Relaxed structures: Sr2NiMoO6

The amount of N in Sr2NiMoO6 was varied, by putting it in place of one O atom (4-fold site) in cells of 20 and 10 atoms. In each cell the atoms and the lattice relaxed.

Sr2NiMoO6 (I4/m), spin-polarized, relaxed in r2SCAN (VASP):
{"group": "I4/m", "cell": {"a": 5.539, "c": 7.923}, "sites": [["Mo", "2a", 0, 0, 0], ["Ni", "2b", 0, 0, 0.5], ["O", "4e", 0, 0, 0.2423], ["O", "8h", 0.2105, 0.7257, 0], ["Sr", "4d", 0, 0.5, 0.25]]}

N substituting for O (4-fold site) in Sr2NiMoO6 (I4/m), 8.33% N, spin-polarized, relaxed in r2SCAN (VASP):
20
Lattice="-0.0156 5.5075 0 5.5175 -0.0157 0 0 0 -7.9165" pbc="T T T"
Sr 5.465 2.819 -5.97
Sr 2.845 5.444 -5.963
O 5.474 5.458 -6.003
O 2.74 2.731 -5.882
Ni 0.003 0.01 -3.958
O 3.92 1.243 -3.958
O 1.215 1.587 -3.958
Mo 2.715 2.725 -3.958
O 4.231 3.929 -3.958
O 1.569 4.258 -3.958
O 2.74 2.731 -2.035
Sr 2.845 5.444 -1.953
Sr 5.465 2.819 -1.947
O 5.474 5.458 -1.913
Mo 0.162 0.136 0
N 1.456 1.335 0
O 4.194 1.384 0
Ni 2.746 2.73 0
O 1.26 4.046 0
O 4.001 4.122 0

N substituting for O (4-fold site) in Sr2NiMoO6 (I4/m), 8.33% N, spin-polarized, relaxed in PBEsol (VASP):
20
Lattice="-0.0203 5.4546 0 5.4642 -0.0204 0 0 0 -7.895" pbc="T T T"
Sr 5.413 2.776 -5.962
Sr 2.804 5.396 -5.955
O 5.413 5.396 -5.974
O 2.715 2.707 -5.87
Ni 0.006 0.012 -3.948
O 3.87 1.197 -3.948
O 1.173 1.583 -3.948
Mo 2.692 2.702 -3.948
O 4.223 3.873 -3.948
O 1.565 4.248 -3.948
O 2.715 2.707 -2.026
Sr 5.413 2.776 -1.933
Sr 2.804 5.396 -1.94
O 5.413 5.396 -1.921
Mo 0.142 0.114 0
N 1.454 1.315 0
O 4.156 1.393 0
Ni 2.712 2.696 0
O 1.234 3.976 0
O 3.964 4.116 0

N substituting for O (4-fold site) in Sr2NiMoO6 (I4/m), 16.7% N, spin-polarized, relaxed in r2SCAN (VASP):
10
Lattice="0.0469 -5.4451 0 -5.4731 0.0467 0 2.76 -2.7459 -3.9804" pbc="T T T"
Sr -2.644 -5.404 -1.99
O -2.743 -2.738 -2.045
Sr 0.07 -2.705 -1.991
O 0.017 -5.484 -1.935
Mo -5.305 -5.3 0
N -3.98 -4.121 0
O -1.248 -4.006 0
Ni -2.714 -2.705 0
O -4.244 -1.452 0
O -1.533 -1.267 0

N substituting for O (4-fold site) in Sr2NiMoO6 (I4/m), 16.7% N, spin-polarized, relaxed in PBEsol (VASP):
10
Lattice="0.0632 -5.4099 0 -5.4346 0.0631 0 2.7489 -2.7365 -3.9465" pbc="T T T"
Sr -2.613 -5.369 -1.973
O -2.713 -2.713 -2.006
Sr 0.072 -2.695 -1.973
O 0.035 -5.449 -1.94
Mo -5.265 -5.264 0
N -3.919 -4.085 0
O -1.206 -3.948 0
Ni -2.69 -2.687 0
O -4.227 -1.451 0
O -1.519 -1.219 0
